Computed properties of InYSe2 (Cmme)

InYSe2 was modelled from InBiS2 (P2) by replacing Bi by Y, then replacing S by Se.

Structure relaxed by r2SCAN in the program VASP. Also run on that structure: the hybrid HSE06 (VASP). Relaxed separately: PBEsol (VASP) and the machine-learned potential SevenNet-0.

Computing times, on virtual CPUs of a shared Intel Xeon server
Method | k-points | One run
r2SCAN (VASP) | 6×10×6 | not given
r2SCAN (GPAW) | 6×10×6 | 12 min on 8 CPUs
PBEsol (VASP) | 6×10×6 | not given
HSE06 (VASP) | 6×8×6 | not given
SevenNet-0 | n/a | under 1 s on 1 CPU
One run is the wall time to compute the 8-atom cell from scratch, at fixed geometry with those k-points, plus any analysis of its bands, orbitals and charges, which differs between methods. HSE06 (VASP) takes its exact exchange from every second k-point along each axis.

A machine-learned potential finds that this structure, once disturbed, distorts and gains at least 193 meV per atom. HSE06 tends to make a metal's bands too wide and its moments too large, so a GGA is often nearer to measurement. The density of states is a broadened average over interpolated bands, and can be 20% or more from the value at the Fermi level itself.

The crystal is orthorhombic, Cmme (No. 67), with a = 7.258 Å, b = 15.505 Å, c = 3.649 Å. Its sites are Se 8j (1/4, 0.1034, 0); In 4g (0, 1/4, 0.293); Y 4d (0, 0, 1/2).

Formation energy (eV/atom): r2SCAN gives −1.288, PBEsol gives −1.136, SevenNet-0 gives −1.180
Volume per atom (Å³): r2SCAN gives 25.66, PBEsol gives 24.07, SevenNet-0 gives 26.43
Bulk modulus (GPa): SevenNet-0 gives 30
Density of states within 0.4 eV of E_F (states/eV per atom): r2SCAN gives 0.15, HSE06 gives 0.10, PBEsol gives 0.24

It has no band gap in r2SCAN, and the states at the Fermi level are mainly Y d and Se p. It has none in HSE06 either.

At 0 K, SevenNet-0 finds no imaginary vibration in a supercell of 16 atoms.